Computed properties of CeNO4 (Cmcm)

The starting structure is that of LaNO4 (Pnma), with La replaced by Ce.

The geometry is from PBE (VASP, 520 eV cutoff) under symmetry constraints. Values from the machine-learned potential MACE-MPA-0 follow a separate relaxation.

Computing times, on virtual CPUs of a shared server
Method | k-points | One run
PBE (VASP) | 7×7×4 | 4.5 min on 8 CPUs
MACE-MPA-0 | n/a | under 1 s on 1 CPU
One run is the wall time to compute the 12-atom cell from scratch, at fixed geometry with those k-points, plus any analysis of its bands, orbitals and charges, which differs between methods.

A machine-learned potential finds that this structure, once disturbed, distorts and gains at least 13 meV per atom. The relaxed crystal lies within 0.1 Å of the higher symmetry P63/mmc. In a test of crystals so near a higher symmetry, about one in twenty had stopped over 1 meV per atom short of its minimum. The density of states is a broadened average over interpolated bands, and can be 20% or more from the value at the Fermi level itself. The orbitals' densities at the program's own Fermi level add up to more than the PBE density of states. Two such values in three are over 10% too low, and some by half. PBE often misses the gap of magnetic compounds like this one. The spins were started parallel, and another order may lie lower.

The crystal is orthorhombic (Cmcm). Its primitive cell in fractional coordinates:
a, b, c = 5.285, 5.285, 8.443 Å; α, β, γ = 90°, 90°, 119.98°
N 0.3347 0.1653 0.75
N 0.6653 0.8347 0.25
O 0.0517 0.0239 0.75
O 0.9483 0.9761 0.25
O 0.5239 0.5517 0.25
O 0.4761 0.4483 0.75
O 0.4762 0.0238 0.75
O 0.5238 0.9762 0.25
O 0 0.5 0
O 0 0.5 0.5
Ce 0.0013 0.4987 0.75
Ce 0.9987 0.5013 0.25

Property | PBE | MACE-MPA-0
Formation energy (eV/atom) | −1.616 | −1.820
Spin moment per atom (μB) | 0.17 | n/a
Volume per atom (Å³) | 17.02 | 17.28
Bulk modulus (GPa) | n/a | 48
Density of states within 0.4 eV of E_F (states/eV per atom) | 0.76 | n/a

It has no band gap in PBE, and the states at the Fermi level are mainly Ce f. In GPAW, PBE gives a density of states within 0.4 eV of E_F of 0.87 states/eV per atom.

At 0 K, MACE-MPA-0 finds a vibration that is very soft or unstable.